Relaxed structures: PbSnZn2Se4

In PbSnZn2Se4, every Zn atom was replaced by Mg, Cd or Hg. Each began in the structure of PbSnZn2Se4, and the atoms and the lattice relaxed within its symmetry.

PbSnZn2Se4 (R3m), unstable to distortion according to a learned potential, relaxed in r2SCAN (VASP):
{"group": "R3m", "cell": {"a": 4.007, "c": 40.137}, "sites": [["Pb", "3a", 0, 0, 0.1298], ["Se", "3a", 0, 0, 0.2509], ["Se", "3a", 0, 0, 0.5124], ["Se", "3a", 0, 0, 0.7476], ["Se", "3a", 0, 0, 0.9894], ["Sn", "3a", 0, 0, 0.3688], ["Zn", "3a", 0, 0, 0.6207], ["Zn", "3a", 0, 0, 0.8804]]}

PbSnMg2Se4 (R3m), relaxed in PBEsol (VASP):
{"group": "R3m", "cell": {"a": 4.053, "c": 40.347}, "sites": [["Mg", "3a", 0, 0, 0.1208], ["Mg", "3a", 0, 0, 0.3783], ["Pb", "3a", 0, 0, 0.8716], ["Se", "3a", 0, 0, 0.0083], ["Se", "3a", 0, 0, 0.252], ["Se", "3a", 0, 0, 0.4902], ["Se", "3a", 0, 0, 0.7494], ["Sn", "3a", 0, 0, 0.6294]]}

PbSnCd2Se4 (R3m), unstable to distortion according to a learned potential, relaxed in PBEsol (VASP):
{"group": "R3m", "cell": {"a": 4.127, "c": 40.29}, "sites": [["Cd", "3a", 0, 0, 0.1216], ["Cd", "3a", 0, 0, 0.3772], ["Pb", "3a", 0, 0, 0.8725], ["Se", "3a", 0, 0, 0.0054], ["Se", "3a", 0, 0, 0.2522], ["Se", "3a", 0, 0, 0.493], ["Se", "3a", 0, 0, 0.7493], ["Sn", "3a", 0, 0, 0.6287]]}

PbSnHg2Se4 (R3m), unstable to distortion according to a learned potential, relaxed in PBEsol (VASP):
{"group": "R3m", "cell": {"a": 4.146, "c": 40.237}, "sites": [["Hg", "3a", 0, 0, 0.1209], ["Hg", "3a", 0, 0, 0.3772], ["Pb", "3a", 0, 0, 0.8723], ["Se", "3a", 0, 0, 0.0035], ["Se", "3a", 0, 0, 0.2531], ["Se", "3a", 0, 0, 0.495], ["Se", "3a", 0, 0, 0.7491], ["Sn", "3a", 0, 0, 0.6288]]}

PbSnCd2Se4 (R3m), held on the lattice of PbSnZn2Se4, relaxed in r2SCAN (VASP):
{"group": "R3m", "cell": {"a": 4.007, "c": 40.133}, "sites": [["Cd", "3a", 0, 0, 0.1216], ["Cd", "3a", 0, 0, 0.3772], ["Pb", "3a", 0, 0, 0.8726], ["Se", "3a", 0, 0, 0.0052], ["Se", "3a", 0, 0, 0.2524], ["Se", "3a", 0, 0, 0.4931], ["Se", "3a", 0, 0, 0.7493], ["Sn", "3a", 0, 0, 0.6287]]}

PbSnCd2Se4 (R3m), held on the lattice of PbSnZn2Se4, relaxed in PBEsol (VASP):
{"group": "R3m", "cell": {"a": 3.966, "c": 39.675}, "sites": [["Cd", "3a", 0, 0, 0.6227], ["Cd", "3a", 0, 0, 0.8785], ["Pb", "3a", 0, 0, 0.1275], ["Se", "3a", 0, 0, 0.2508], ["Se", "3a", 0, 0, 0.507], ["Se", "3a", 0, 0, 0.7476], ["Se", "3a", 0, 0, 0.9946], ["Sn", "3a", 0, 0, 0.3712]]}
